Relaxed structures: Cd5ZnS6

In Cd5ZnS6, one S atom in 12 (site 4 of 4) was replaced by Cl, As or I. All runs used one cell of 24 atoms, in which the atoms and the lattice relaxed.

Cd5ZnS6 (R3), relaxed in PBEsol (GPAW):
{"group": "R3", "cell": {"a": 7.031, "c": 19.853}, "sites": [["Cd", "3a", 0, 0, 0.5043], ["Cd", "3a", 0, 0, 0.8303], ["Cd", "9b", 0.0011, 0.6603, 0.666], ["S", "3a", 0, 0, 0.0483], ["S", "3a", 0, 0, 0.3777], ["S", "3a", 0, 0, 0.7039], ["S", "9b", 0.0212, 0.6711, 0.8724], ["Zn", "3a", 0, 0, 0.1666]]}

Cl substituting for S (site 4 of 4) in Cd5ZnS6 (R3), 1 in 12, relaxed in r2SCAN (VASP):
24
Lattice="-7.148 0 0 3.574 6.1904 0 3.574 2.0635 -13.5858" pbc="T T T"
Cd 4.727 4.107 -13.581
Cd 1.193 6.234 -13.581
Cd 4.802 8.23 -13.581
S 0 4.127 -12.819
S 3.574 6.19 -12.726
S -3.574 2.063 -12.6
Cd 0 4.127 -10.271
Zn -3.574 2.063 -10.233
Cd 3.574 6.19 -10.182
S 1.338 2.086 -9.443
S -2.436 3.989 -9.443
S 1.099 6.306 -9.443
Cd 1.288 1.972 -6.916
Cd -2.51 4.089 -6.916
Cd 1.222 6.32 -6.916
S 3.574 6.19 -5.985
S -3.574 2.063 -5.853
Cl 0 4.127 -5.772
Cd 3.574 6.19 -3.421
Cd -3.574 2.063 -3.283
Zn 0 4.127 -3.066
S 1.105 2.161 -2.576
S -2.255 4.153 -2.576
S 1.15 6.067 -2.576

Cl substituting for S (site 4 of 4) in Cd5ZnS6 (R3), 1 in 12, relaxed in PBEsol (GPAW):
24
Lattice="-7.0699 0 0 3.5349 6.1227 0 3.5349 2.0409 -13.4341" pbc="T T T"
Cd 4.678 4.066 -13.433
Cd 1.182 6.161 -13.433
Cd 4.745 8.141 -13.433
S 0 4.082 -12.669
S 3.535 6.123 -12.582
S -3.535 2.041 -12.473
Zn -3.535 2.041 -10.124
Cd 0 4.082 -10.15
Cd 3.535 6.123 -10.067
S 1.314 2.062 -9.333
S -2.406 3.953 -9.333
S 1.092 6.23 -9.333
Cd 1.274 1.945 -6.836
Cd -2.488 4.047 -6.836
Cd 1.213 6.254 -6.836
S 3.535 6.123 -5.906
S -3.535 2.041 -5.786
Cl 0 4.082 -5.703
Cd 3.535 6.123 -3.372
Cd -3.535 2.041 -3.244
Zn 0 4.082 -3.078
S 1.1 2.131 -2.546
S -2.24 4.105 -2.546
S 1.14 6.01 -2.546

I substituting for S (site 4 of 4) in Cd5ZnS6 (R3), 1 in 12, relaxed in r2SCAN (VASP):
24
Lattice="-7.1961 0 0 3.598 6.232 0 3.598 2.0773 -13.734" pbc="T T T"
Cd 1.229 2.08 -13.701
Cd -2.411 4.128 -13.701
Cd 1.182 6.256 -13.701
S 0 4.155 -12.896
S 3.598 6.232 -12.904
S -3.598 2.077 -12.758
Zn -3.598 2.077 -10.407
Cd 3.598 6.232 -10.365
Cd 0 4.155 -10.33
S 1.362 2.071 -9.594
S -2.486 4.017 -9.594
S 1.123 6.376 -9.594
Cd 1.401 1.793 -7.095
Cd -2.746 4.122 -7.095
Cd 1.345 6.549 -7.095
S 3.598 6.232 -6.005
S -3.598 2.077 -5.9
I 0 4.155 -5.89
Cd 3.598 6.232 -3.399
Cd -3.598 2.077 -3.291
Zn 0 4.155 -2.912
S 1.125 2.167 -2.549
S -2.284 4.174 -2.549
S 1.159 6.123 -2.549

I substituting for S (site 4 of 4) in Cd5ZnS6 (R3), 1 in 12, relaxed in PBEsol (GPAW):
24
Lattice="-7.1162 0 0 3.5581 6.1628 0 3.5581 2.0543 -13.5852" pbc="T T T"
Cd 1.214 2.058 -13.556
Cd -2.383 4.082 -13.556
Cd 1.169 6.185 -13.556
S 0 4.109 -12.751
S 3.558 6.163 -12.767
S -3.558 2.054 -12.626
Zn -3.558 2.054 -10.286
Cd 3.558 6.163 -10.256
Cd 0 4.109 -10.216
S 1.336 2.047 -9.485
S -2.453 3.983 -9.485
S 1.117 6.296 -9.485
Cd 1.378 1.78 -7.013
Cd -2.705 4.079 -7.013
Cd 1.327 6.466 -7.013
S 3.558 6.163 -5.934
S -3.558 2.054 -5.839
I 0 4.109 -5.811
Cd 3.558 6.163 -3.36
Cd -3.558 2.054 -3.263
Zn 0 4.109 -2.913
S 1.121 2.132 -2.522
S -2.272 4.126 -2.522
S 1.151 6.068 -2.522
